Relaxed structures: NiCuAl

Films of NiCuAl with (11-20) faces were cut to different thicknesses. Each has the bulk's composition, and bare surfaces. The in-plane lattice was held at the bulk's, and all atoms relaxed.

NiCuAl (P3m1), relaxed in PBEsol (GPAW):
{"group": "P3m1", "cell": {"a": 2.651, "c": 5.972}, "sites": [["Al", "1b", "1/3", "2/3", 0.3437], ["Cu", "1a", 0, 0, 0.9955], ["Ni", "1c", "2/3", "1/3", 0.6608]]}
